Relaxed structures: Pt2AgAu

Biaxial strain was applied to Pt2AgAu in the (001) plane. Positive strain is tensile. Indices refer to the conventional cell of the ordered crystal (P2/m). On the hexagonal axes of the simpler crystal in which Au and Ag aren't told apart, (001) is of the type {0001}. The atoms and the rest of the lattice relaxed, so that the only stress is the imposed one.

Pt2AgAu (P2/m), relaxed in rev-vdW-DF2 (VASP):
{"group": "P2/m", "cell": {"a": 4.872, "b": 2.809, "c": 4.994, "beta": 108.76}, "sites": [["Ag", "1g", 0.5, 0, 0.5], ["Au", "1f", 0, 0.5, 0.5], ["Pt", "1a", 0, 0, 0], ["Pt", "1e", 0.5, 0.5, 0]]}

Pt2AgAu (P2/m), relaxed in SOGGA (VASP):
{"group": "P2/m", "cell": {"a": 4.809, "b": 2.773, "c": 4.922, "beta": 108.78}, "sites": [["Ag", "1g", 0.5, 0, 0.5], ["Au", "1f", 0, 0.5, 0.5], ["Pt", "1a", 0, 0, 0], ["Pt", "1e", 0.5, 0.5, 0]]}

Pt2AgAu (P2/m), relaxed in r2SCAN+SOC (our DFT code):
{"group": "P2/m", "cell": {"a": 4.86, "b": 2.801, "c": 4.996, "beta": 108.8}, "sites": [["Ag", "1g", 0.5, 0, 0.5], ["Au", "1f", 0, 0.5, 0.5], ["Pt", "1a", 0, 0, 0], ["Pt", "1e", 0.5, 0.5, 0]]}

Pt2AgAu (P2/m), -1% biaxial strain in the (001) plane, relaxed in r2SCAN (our DFT code):
{"group": "P2/m", "cell": {"a": 4.813, "b": 2.774, "c": 5.041, "beta": 108.22}, "sites": [["Ag", "1g", 0.5, 0, 0.5], ["Au", "1f", 0, 0.5, 0.5], ["Pt", "1a", 0, 0, 0], ["Pt", "1e", 0.5, 0.5, 0]]}

Pt2AgAu (P2/m), -1% biaxial strain in the (001) plane, relaxed in PBEsol (our DFT code):
{"group": "P2/m", "cell": {"a": 4.781, "b": 2.757, "c": 4.987, "beta": 108.34}, "sites": [["Ag", "1g", 0.5, 0, 0.5], ["Au", "1f", 0, 0.5, 0.5], ["Pt", "1a", 0, 0, 0], ["Pt", "1e", 0.5, 0.5, 0]]}

Pt2AgAu (P2/m), -1% biaxial strain in the (001) plane, relaxed in rev-vdW-DF2 (VASP):
{"group": "P2/m", "cell": {"a": 4.823, "b": 2.781, "c": 5.03, "beta": 108.35}, "sites": [["Ag", "1g", 0.5, 0, 0.5], ["Au", "1f", 0, 0.5, 0.5], ["Pt", "1a", 0, 0, 0], ["Pt", "1e", 0.5, 0.5, 0]]}

Pt2AgAu (P2/m), -1% biaxial strain in the (001) plane, relaxed in SOGGA (VASP):
{"group": "P2/m", "cell": {"a": 4.761, "b": 2.746, "c": 4.957, "beta": 108.38}, "sites": [["Ag", "1g", 0.5, 0, 0.5], ["Au", "1f", 0, 0.5, 0.5], ["Pt", "1a", 0, 0, 0], ["Pt", "1e", 0.5, 0.5, 0]]}

Pt2AgAu (P2/m), -1% biaxial strain in the (001) plane, relaxed in r2SCAN+SOC (our DFT code):
{"group": "P2/m", "cell": {"a": 4.812, "b": 2.773, "c": 5.035, "beta": 108.37}, "sites": [["Ag", "1g", 0.5, 0, 0.5], ["Au", "1f", 0, 0.5, 0.5], ["Pt", "1a", 0, 0, 0], ["Pt", "1e", 0.5, 0.5, 0]]}

Pt2AgAu (P2/m), -1% biaxial strain in the (001) plane, relaxed in HSE06 (our DFT code):
{"group": "P2/m", "cell": {"a": 4.792, "b": 2.772, "c": 5.023, "beta": 107.17}, "sites": [["Ag", "1g", 0.5, 0, 0.5], ["Au", "1f", 0, 0.5, 0.5], ["Pt", "1a", 0, 0, 0], ["Pt", "1e", 0.5, 0.5, 0]]}

Pt2AgAu (P2/m), +1% biaxial strain in the (001) plane, relaxed in r2SCAN (our DFT code):
{"group": "P2/m", "cell": {"a": 4.91, "b": 2.831, "c": 4.966, "beta": 109.06}, "sites": [["Ag", "1g", 0.5, 0, 0.5], ["Au", "1f", 0, 0.5, 0.5], ["Pt", "1a", 0, 0, 0], ["Pt", "1e", 0.5, 0.5, 0]]}

Pt2AgAu (P2/m), +1% biaxial strain in the (001) plane, relaxed in PBEsol (our DFT code):
{"group": "P2/m", "cell": {"a": 4.878, "b": 2.813, "c": 4.914, "beta": 109.17}, "sites": [["Ag", "1g", 0.5, 0, 0.5], ["Au", "1f", 0, 0.5, 0.5], ["Pt", "1a", 0, 0, 0], ["Pt", "1e", 0.5, 0.5, 0]]}

Pt2AgAu (P2/m), +1% biaxial strain in the (001) plane, relaxed in rev-vdW-DF2 (VASP):
{"group": "P2/m", "cell": {"a": 4.921, "b": 2.838, "c": 4.958, "beta": 109.18}, "sites": [["Ag", "1g", 0.5, 0, 0.5], ["Au", "1f", 0, 0.5, 0.5], ["Pt", "1a", 0, 0, 0], ["Pt", "1e", 0.5, 0.5, 0]]}

Pt2AgAu (P2/m), +1% biaxial strain in the (001) plane, relaxed in SOGGA (VASP):
{"group": "P2/m", "cell": {"a": 4.857, "b": 2.801, "c": 4.887, "beta": 109.21}, "sites": [["Ag", "1g", 0.5, 0, 0.5], ["Au", "1f", 0, 0.5, 0.5], ["Pt", "1a", 0, 0, 0], ["Pt", "1e", 0.5, 0.5, 0]]}

Pt2AgAu (P2/m), +1% biaxial strain in the (001) plane, relaxed in r2SCAN+SOC (our DFT code):
{"group": "P2/m", "cell": {"a": 4.909, "b": 2.829, "c": 4.958, "beta": 109.23}, "sites": [["Ag", "1g", 0.5, 0, 0.5], ["Au", "1f", 0, 0.5, 0.5], ["Pt", "1a", 0, 0, 0], ["Pt", "1e", 0.5, 0.5, 0]]}

Pt2AgAu (P2/m), +1% biaxial strain in the (001) plane, relaxed in HSE06 (our DFT code):
{"group": "P2/m", "cell": {"a": 4.888, "b": 2.828, "c": 4.97, "beta": 108.51}, "sites": [["Ag", "1g", 0.5, 0, 0.5], ["Au", "1f", 0, 0.5, 0.5], ["Pt", "1a", 0, 0, 0], ["Pt", "1e", 0.5, 0.5, 0]]}

Pt2AgAu (P2/m), +2% biaxial strain in the (001) plane, relaxed in r2SCAN (our DFT code):
{"group": "P2/m", "cell": {"a": 4.929, "b": 2.859, "c": 4.958, "beta": 109.51}, "sites": [["Ag", "1g", 0.5, 0, 0.5], ["Au", "1e", 0.5, 0.5, 0], ["Pt", "1a", 0, 0, 0], ["Pt", "1f", 0, 0.5, 0.5]]}

Pt2AgAu (P2/m), +2% biaxial strain in the (001) plane, relaxed in PBEsol (our DFT code):
{"group": "P2/m", "cell": {"a": 4.879, "b": 2.841, "c": 4.926, "beta": 109.63}, "sites": [["Ag", "1g", 0.5, 0, 0.5], ["Au", "1e", 0.5, 0.5, 0], ["Pt", "1a", 0, 0, 0], ["Pt", "1f", 0, 0.5, 0.5]]}

Pt2AgAu (P2/m), +2% biaxial strain in the (001) plane, relaxed in rev-vdW-DF2 (VASP):
{"group": "P2/m", "cell": {"a": 4.923, "b": 2.866, "c": 4.969, "beta": 109.63}, "sites": [["Ag", "1g", 0.5, 0, 0.5], ["Au", "1e", 0.5, 0.5, 0], ["Pt", "1a", 0, 0, 0], ["Pt", "1f", 0, 0.5, 0.5]]}

Pt2AgAu (P2/m), +2% biaxial strain in the (001) plane, relaxed in SOGGA (VASP):
{"group": "P2/m", "cell": {"a": 4.853, "b": 2.829, "c": 4.905, "beta": 109.66}, "sites": [["Ag", "1g", 0.5, 0, 0.5], ["Au", "1e", 0.5, 0.5, 0], ["Pt", "1a", 0, 0, 0], ["Pt", "1f", 0, 0.5, 0.5]]}

Pt2AgAu (P2/m), +2% biaxial strain in the (001) plane, relaxed in r2SCAN+SOC (our DFT code):
{"group": "P2/m", "cell": {"a": 4.921, "b": 2.857, "c": 4.957, "beta": 109.65}, "sites": [["Ag", "1g", 0.5, 0, 0.5], ["Au", "1e", 0.5, 0.5, 0], ["Pt", "1a", 0, 0, 0], ["Pt", "1f", 0, 0.5, 0.5]]}

Pt2AgAu (P2/m), +2% biaxial strain in the (001) plane, relaxed in HISS (our DFT code):
{"group": "P2/m", "cell": {"a": 4.923, "b": 2.85, "c": 4.935, "beta": 108.92}, "sites": [["Ag", "1g", 0.5, 0, 0.5], ["Au", "1f", 0, 0.5, 0.5], ["Pt", "1a", 0, 0, 0], ["Pt", "1e", 0.5, 0.5, 0]]}

Pt2AgAu (P2/m), +2% biaxial strain in the (001) plane, relaxed in HSE06 (our DFT code):
{"group": "P2/m", "cell": {"a": 4.936, "b": 2.856, "c": 4.94, "beta": 109.47}, "sites": [["Ag", "1g", 0.5, 0, 0.5], ["Au", "1f", 0, 0.5, 0.5], ["Pt", "1a", 0, 0, 0], ["Pt", "1e", 0.5, 0.5, 0]]}

Pt2AgAu (P2/m), +2% biaxial strain in the (001) plane, other dimensions held, relaxed in r2SCAN (our DFT code):
{"group": "P2/m", "cell": {"a": 4.958, "b": 2.859, "c": 5.014, "beta": 108.99}, "sites": [["Ag", "1g", 0.5, 0, 0.5], ["Au", "1f", 0, 0.5, 0.5], ["Pt", "1a", 0, 0, 0], ["Pt", "1e", 0.5, 0.5, 0]]}

Pt2AgAu (P2/m), +2% biaxial strain in the (001) plane, other dimensions held, relaxed in PBEsol (our DFT code):
{"group": "P2/m", "cell": {"a": 4.926, "b": 2.841, "c": 4.961, "beta": 109.09}, "sites": [["Ag", "1g", 0.5, 0, 0.5], ["Au", "1f", 0, 0.5, 0.5], ["Pt", "1a", 0, 0, 0], ["Pt", "1e", 0.5, 0.5, 0]]}

Pt2AgAu (P2/m), +2% biaxial strain in the (001) plane, other dimensions held, relaxed in rev-vdW-DF2 (VASP):
{"group": "P2/m", "cell": {"a": 4.969, "b": 2.866, "c": 5.005, "beta": 109.12}, "sites": [["Ag", "1g", 0.5, 0, 0.5], ["Au", "1f", 0, 0.5, 0.5], ["Pt", "1a", 0, 0, 0], ["Pt", "1e", 0.5, 0.5, 0]]}

Pt2AgAu (P2/m), +2% biaxial strain in the (001) plane, other dimensions held, relaxed in SOGGA (VASP):
{"group": "P2/m", "cell": {"a": 4.905, "b": 2.829, "c": 4.932, "beta": 109.14}, "sites": [["Ag", "1g", 0.5, 0, 0.5], ["Au", "1f", 0, 0.5, 0.5], ["Pt", "1a", 0, 0, 0], ["Pt", "1e", 0.5, 0.5, 0]]}

Pt2AgAu (P2/m), +2% biaxial strain in the (001) plane, other dimensions held, relaxed in r2SCAN+SOC (our DFT code):
{"group": "P2/m", "cell": {"a": 4.957, "b": 2.857, "c": 5.007, "beta": 109.16}, "sites": [["Ag", "1g", 0.5, 0, 0.5], ["Au", "1f", 0, 0.5, 0.5], ["Pt", "1a", 0, 0, 0], ["Pt", "1e", 0.5, 0.5, 0]]}

Pt2AgAu (P2/m), +2% biaxial strain in the (001) plane, other dimensions held, relaxed in HSE06 (our DFT code):
{"group": "P2/m", "cell": {"a": 4.937, "b": 2.856, "c": 5.007, "beta": 108.16}, "sites": [["Ag", "1g", 0.5, 0, 0.5], ["Au", "1f", 0, 0.5, 0.5], ["Pt", "1a", 0, 0, 0], ["Pt", "1e", 0.5, 0.5, 0]]}
